Computed properties of BeZnI4 (I222)

The starting structure is a calculated one from the Open Quantum Materials Database.

VASP relaxed the cell in HSE06+D3, with PBE PAW potentials (Be, Zn, I_GW), a 450 eV cutoff, Gaussian smearing of 0.02 eV, 25% exact exchange screened at 0.2 1/Å, and energies, forces and stresses corrected to twice the k-points along each axis by r2SCAN's change. A copy was also relaxed with r2SCAN+D3(BJ) (our DFT code) and the machine-learned potential SevenNet-l3i5+D3(BJ).

Computing times, on virtual CPUs of a shared AMD EPYC server
Method | k-points | One run
HSE06+D3 (VASP) | 2×2×2 | not given
r2SCAN+D3(BJ) (our DFT code) | 6×6×6 | 90 s on 1 CPU
LAK (VASP) | 6×6×6 | not given
TASK (GPAW) | 6×6×6 | not given
HISS+SOC (our DFT code) | 3×3×3 | 1.9 min on 4 CPUs
HSE06+BSE (VASP) | 5×5×5 | not given
SevenNet-l3i5+D3(BJ) | n/a | under 1 s on 1 CPU
One run is the wall time to compute the 6-atom cell from scratch, at fixed geometry with those k-points, plus any analysis of its bands, orbitals and charges, which differs between methods. Semilocal runs correct the energies, forces and stresses of HSE06+D3 (VASP) for a coarse k-mesh, and a single run's time leaves them out. The time of a method with +BSE in its name includes its semilocal bands and screening, but not the run whose gap it borrows.

Spin-orbit coupling is left out of the properties listed below, though the crystal holds I. The formation energy's elemental references include the I2 molecule. HSE06+D3 (VASP): In tests on layered crystals, this functional mostly had a layer's own lattice within 1%, but put the layers 2 to 3% too far apart. The HSE06+D3 k-mesh is coarse, which can put its gap about 0.1 eV off.

Property | HSE06+D3 | r2SCAN+D3(BJ) | SevenNet-l3i5+D3(BJ)
Band gap (eV) | 4.32 | 3.51 | n/a
Formation energy (eV/atom) | n/a | −0.877 | −0.806
Volume per atom (Å³) | 38.82 | 36.59 | 33.94
Bulk modulus (GPa) | n/a | n/a | 9

In HSE06+D3 the gap is indirect; the valence edge is mainly I p; the conduction edge is mainly Zn s and I p. Excitons were added by the Bethe-Salpeter equation (HSE06+BSE, in VASP), on PBEsol bands moved rigidly to the gap of HSE06+D3. In tests, such excitons' binding energies lay up to 35% above those of published calculations. The ions are held still. In a polar crystal their screening weakens the real binding, at times severalfold if it is well under 1 eV. The equation's k-mesh and limited bands can put its refractive index 5% off, or 10% near the absorption edge. HSE06's gap is often 1 to 3 eV too narrow in a wide-gap crystal, and about 1 eV in a thin film, which puts the excitons too low by as much, and an index up to 15% too high. In HSE06+BSE, the lowest direct exciton's binding energy is 1.01 eV, the lowest bright exciton's energy is 3.56 eV and the mean refractive index at 589 nm is 2.16. The binding energy counts from the smallest direct gap, and that exciton is dark or weak.

At 0 K, HSE06+D3 finds no imaginary vibration at the zone centre.

The crystal is orthorhombic (I222). Its primitive cell in extended XYZ format, in Å:
6
Lattice="-3.2087 3.1139 5.828 3.2087 -3.1139 5.828 3.2087 3.1139 -5.828" pbc="T T T"
Be 3.209 0 0
Zn 0 0 0
I 1.452 1.739 4.453
I 1.757 1.375 -1.375
I 4.66 1.375 1.375
I -1.452 1.739 7.203